Crystal record: WSbO5 (Pnma)

WSbO5 was modelled from WPO5 (Pna21) by replacing P by Sb.

How was it computed?
Structure relaxed by PBEsol in the program VASP. Relaxed separately: the machine-learned potential PET-MAD-S 1.6.

Computing times, on virtual CPUs of a shared server
Method | k-points | One run
PBEsol (VASP) | 3×5×6 | 3.6 min on 8 CPUs
r2SCAN (VASP) | 3×5×6 | 3.3 min on 16 CPUs
PET-MAD-S 1.6 | n/a | under 1 s on 1 CPU
One run is the wall time to compute the 28-atom cell from scratch, at fixed geometry with those k-points, plus any analysis of its bands, orbitals and charges, which differs between methods.

A machine-learned potential finds that this structure, once disturbed, distorts and gains at least 79 meV per atom. The density of states is a broadened average over interpolated bands, and can be 20% or more from the value at the Fermi level itself.

What does the calculation predict?
Property | PBEsol | PET-MAD-S 1.6
Formation energy (eV/atom) | −1.627 | n/a
Volume per atom (Å³) | 16.70 | 16.58
Density of states within 0.4 eV of E_F (states/eV per atom) | 0.24 | n/a

It has no band gap in PBEsol.

What is known of its stability?
At 0 K, PET-MAD-S 1.6 finds it unstable, with imaginary vibration at the zone centre (down to 243i cm⁻¹).

Where are the atoms?
data_WSbO5
_symmetry_space_group_name_H-M 'Pnma'
_symmetry_Int_Tables_number 62
_cell_length_a 11.055
_cell_length_b 5.612
_cell_length_c 7.538
_cell_angle_alpha 90
_cell_angle_beta 90
_cell_angle_gamma 90
loop_
_atom_site_label
_atom_site_fract_x
_atom_site_fract_y
_atom_site_fract_z
O1 0 0 0.5
O2 0.1339 0.0187 0.7989
O3 0.2045 0.25 0.5004
O4 0.0864 0.75 0.2242
Sb1 0.3753 0.25 0.4616
W1 0.0619 0.25 0.6458